Relaxed structures: LaNi2Ge2

In LaNi2Ge2, one Ni atom in 10 was replaced by Fe or Pt. All runs used one cell of 25 atoms, in which the atoms and the lattice relaxed.

Fe substituting for Ni in LaNi2Ge2 (I4/mmm), 1 in 10, spin-polarized, relaxed in PBEsol (VASP):
{"group": "I-4", "cell": {"a": 9.286, "c": 9.808}, "sites": [["Fe", "2a", 0, 0, 0], ["Ge", "4f", 0, 0.5, 0.6158], ["Ge", "8g", 0.1004, 0.2012, 0.1156], ["Ge", "8g", 0.1022, 0.199, 0.3856], ["La", "2c", 0, 0.5, 0.25], ["La", "8g", 0.1005, 0.1999, 0.7495], ["Ni", "2b", 0, 0, 0.5], ["Ni", "8g", 0.0958, 0.6996, 0.4995], ["Ni", "8g", 0.0995, 0.7007, 0.9995]]}

Pt substituting for Ni in LaNi2Ge2 (I4/mmm), 1 in 10, relaxed in PBEsol (VASP):
{"group": "I-4", "cell": {"a": 9.341, "c": 9.802}, "sites": [["Ge", "4f", 0, 0.5, 0.6151], ["Ge", "8g", 0.1033, 0.202, 0.3887], ["Ge", "8g", 0.1075, 0.2098, 0.1212], ["La", "2c", 0, 0.5, 0.25], ["La", "8g", 0.0985, 0.1995, 0.7486], ["Ni", "2b", 0, 0, 0.5], ["Ni", "8g", 0.0939, 0.7048, 0.9996], ["Ni", "8g", 0.0954, 0.6997, 0.5009], ["Pt", "2a", 0, 0, 0]]}
